Relaxed structures: Ga7As2Sb5

In Ga7As2Sb5, one Sb atom in 15 (site 5 of 5) was replaced by Ge or Sn. All runs used one cell of 42 atoms, in which the atoms and the lattice relaxed.

Ga7As2Sb5 (Cm), relaxed in r2SCAN:
{"group": "Cm", "cell": {"a": 7.359, "b": 4.249, "c": 24.399, "beta": 95.78}, "sites": [["As", "2a", 0.249, 0, 0.7469], ["As", "2a", 0.3227, 0.5, 0.4679], ["Ga", "2a", 0.0722, 0.5, 0.7165], ["Ga", "2a", 0.1459, 0, 0.4377], ["Ga", "2a", 0.2142, 0.5, 0.1426], ["Ga", "2a", 0.2826, 0, 0.848], ["Ga", "2a", 0.3563, 0.5, 0.5691], ["Ga", "2a", 0.43, 0, 0.29], ["Ga", "2a", 0.4984, 0.5, 0.9952], ["Sb", "2a", 0.0357, 0.5, 0.6071], ["Sb", "2a", 0.1094, 0, 0.328], ["Sb", "2a", 0.1778, 0.5, 0.0336], ["Sb", "2a", 0.3937, 0, 0.1809], ["Sb", "2a", 0.4621, 0.5, 0.8864]]}

Ga7As2Sb5 (Cm), relaxed in PBEsol:
{"group": "Cm", "cell": {"a": 7.337, "b": 4.236, "c": 24.322, "beta": 95.78}, "sites": [["As", "2a", 0.2488, 0, 0.7464], ["As", "2a", 0.3226, 0.5, 0.4675], ["Ga", "2a", 0.0722, 0.5, 0.7168], ["Ga", "2a", 0.1461, 0, 0.4382], ["Ga", "2a", 0.2143, 0.5, 0.1426], ["Ga", "2a", 0.2825, 0, 0.8476], ["Ga", "2a", 0.3563, 0.5, 0.569], ["Ga", "2a", 0.4301, 0, 0.2902], ["Ga", "2a", 0.4983, 0.5, 0.995], ["Sb", "2a", 0.0357, 0.5, 0.6073], ["Sb", "2a", 0.1095, 0, 0.3284], ["Sb", "2a", 0.1778, 0.5, 0.0337], ["Sb", "2a", 0.3938, 0, 0.1811], ["Sb", "2a", 0.4621, 0.5, 0.8863]]}

Ge substituting for Sb (site 5 of 5) in Ga7As2Sb5 (Cm), 1 in 15, relaxed in r2SCAN:
42
Lattice="0.0014 -7.3316 0.0006 6.35 3.6646 0.0006 -2.1134 1.2202 24.1539" pbc="T T T"
Ga 2.118 -3.667 0.141
Ga 4.234 -0.001 0.141
Ga 0 0 0.311
Sb 2.117 -3.666 2.767
Ge 0 0 2.753
Sb 4.234 -0.001 2.767
Ga 4.364 -2.52 3.596
Ga 0.002 -2.295 3.595
Ga 1.988 1.146 3.595
As 0.001 -2.44 6.068
As 4.238 -2.447 6.068
As 2.114 1.219 6.068
Ga 0.002 -4.891 6.799
Ga 2.115 -1.221 6.799
Ga 4.236 2.444 6.799
Sb 0.002 -4.885 9.464
Sb 2.12 -1.224 9.464
Sb 4.232 2.441 9.464
Ga 2.119 -3.667 10.39
Ga 0.001 0 10.382
Ga 4.235 -0.002 10.39
As 0.001 -0.001 12.847
As 2.12 -3.667 12.853
As 4.236 -0.002 12.853
Ga 0.002 -2.444 13.574
Ga 4.237 -2.446 13.578
Ga 2.118 1.22 13.574
Sb 0.004 -2.445 16.238
Sb 4.238 -2.447 16.243
Sb 2.119 1.22 16.238
Ga 0.006 -4.889 17.165
Ga 2.119 -1.223 17.165
Ga 4.236 2.439 17.165
Sb 0.008 -4.887 19.811
Sb 2.117 -1.222 19.811
Sb 4.237 2.437 19.811
Ga 2.127 -3.665 20.748
Ga -0.002 0.001 20.747
Ga 4.237 -0.01 20.748
Sb 2.15 -3.652 23.385
Sb -0.024 0.014 23.384
Sb 4.238 -0.035 23.385

Ge substituting for Sb (site 5 of 5) in Ga7As2Sb5 (Cm), 1 in 15, relaxed in PBEsol:
42
Lattice="0.0017 -7.3105 0.0007 6.3319 3.6538 0.0007 -2.107 1.2165 24.0732" pbc="T T T"
Ga 2.113 -3.656 0.143
Ga 4.223 -0.002 0.143
Ga 0.001 -0.001 0.312
Ge -0.001 0 2.749
Sb 2.111 -3.656 2.763
Sb 4.221 -0.001 2.763
Ga 4.35 -2.511 3.58
Ga 0.001 -2.29 3.58
Ga 1.984 1.144 3.58
As 0.001 -2.435 6.048
As 4.224 -2.439 6.049
As 2.109 1.217 6.048
Ga 0.001 -4.878 6.771
Ga 2.108 -1.217 6.771
Ga 4.225 2.438 6.771
Sb 0.002 -4.871 9.429
Sb 2.114 -1.22 9.429
Sb 4.219 2.434 9.429
Ga 0 0 10.346
Ga 2.113 -3.656 10.354
Ga 4.222 -0.002 10.354
As 2.114 -3.657 12.811
As 0.002 -0.001 12.806
As 4.224 -0.002 12.811
Ga 0.003 -2.437 13.526
Ga 4.225 -2.439 13.53
Ga 2.112 1.216 13.526
Sb 0.004 -2.439 16.182
Sb 4.226 -2.44 16.187
Sb 2.114 1.216 16.182
Ga 0.007 -4.875 17.11
Ga 2.114 -1.22 17.109
Ga 4.225 2.432 17.11
Sb 0.009 -4.874 19.746
Sb 2.112 -1.219 19.746
Sb 4.225 2.429 19.746
Ga 2.122 -3.655 20.682
Ga -0.001 0.001 20.681
Ga 4.226 -0.01 20.682
Sb 2.146 -3.642 23.31
Sb -0.024 0.014 23.309
Sb 4.227 -0.038 23.31

Sn substituting for Sb (site 5 of 5) in Ga7As2Sb5 (Cm), 1 in 15, relaxed in r2SCAN:
42
Lattice="0.0014 -7.3547 0.0004 6.3701 3.6761 0.0004 -2.1213 1.2247 24.2834" pbc="T T T"
Ga 2.125 -3.678 0.111
Ga 0 0 0.132
Ga 4.248 -0.001 0.111
Sn 0 0 2.73
Sb 2.124 -3.678 2.761
Sb 4.247 0 2.761
Ga 4.278 -2.47 3.695
Ga 0.002 -2.417 3.696
Ga 2.094 1.207 3.696
As 0.001 -2.463 6.156
As 4.238 -2.447 6.156
As 2.134 1.231 6.156
Ga 0.001 -4.911 6.889
Ga 2.119 -1.223 6.89
Ga 4.254 2.454 6.889
Sb 0.001 -4.906 9.55
Sb 2.122 -1.225 9.55
Sb 4.25 2.452 9.55
Ga 2.125 -3.678 10.467
Ga 0.001 0 10.474
Ga 4.248 -0.001 10.467
As 2.125 -3.678 12.929
As 0.001 -0.001 12.934
As 4.248 -0.001 12.929
Ga 0.001 -2.453 13.657
Ga 4.248 -2.452 13.654
Ga 2.125 1.225 13.657
Sb 0.003 -2.453 16.32
Sb 4.25 -2.453 16.316
Sb 2.126 1.224 16.32
Ga 0.002 -4.905 17.238
Ga 2.127 -1.228 17.237
Ga 4.249 2.451 17.238
Sb -0.002 -4.907 19.885
Sb 2.131 -1.23 19.885
Sb 4.249 2.455 19.885
Ga 2.12 -3.683 20.81
Ga 0.009 -0.005 20.81
Ga 4.25 0.006 20.81
Sb 2.133 -3.676 23.453
Sb -0.003 0.002 23.453
Sb 4.25 -0.009 23.453

Sn substituting for Sb (site 5 of 5) in Ga7As2Sb5 (Cm), 1 in 15, relaxed in PBEsol:
42
Lattice="0.002 -7.3321 0.0006 6.3508 3.6643 0.0006 -2.114 1.2205 24.2027" pbc="T T T"
Ga 2.119 -3.668 0.115
Ga 0.001 -0.001 0.133
Ga 4.236 -0.002 0.115
Sn -0.001 0 2.725
Sb 2.118 -3.667 2.756
Sb 4.235 0 2.756
Ga 4.265 -2.462 3.681
Ga 0.002 -2.41 3.682
Ga 2.088 1.203 3.682
As 0.001 -2.456 6.138
As 4.225 -2.439 6.138
As 2.128 1.227 6.138
Ga 0.002 -4.897 6.861
Ga 2.111 -1.219 6.862
Ga 4.241 2.447 6.861
Sb 0.001 -4.892 9.515
Sb 2.115 -1.221 9.516
Sb 4.237 2.445 9.515
Ga 2.118 -3.667 10.431
Ga 0.001 0 10.44
Ga 4.235 -0.001 10.431
As 2.119 -3.667 12.889
As 0.001 -0.001 12.896
As 4.236 -0.001 12.889
Ga 0.002 -2.446 13.608
Ga 4.236 -2.445 13.604
Ga 2.119 1.221 13.608
Sb 0.004 -2.446 16.263
Sb 4.238 -2.447 16.259
Sb 2.121 1.22 16.263
Ga 0.003 -4.891 17.181
Ga 2.123 -1.226 17.181
Ga 4.238 2.443 17.181
Sb -0.001 -4.893 19.818
Sb 2.126 -1.228 19.818
Sb 4.237 2.447 19.818
Ga 2.115 -3.673 20.744
Ga 0.012 -0.007 20.744
Ga 4.238 0.005 20.744
Sb 2.129 -3.666 23.377
Sb -0.001 0.001 23.376
Sb 4.239 -0.011 23.377
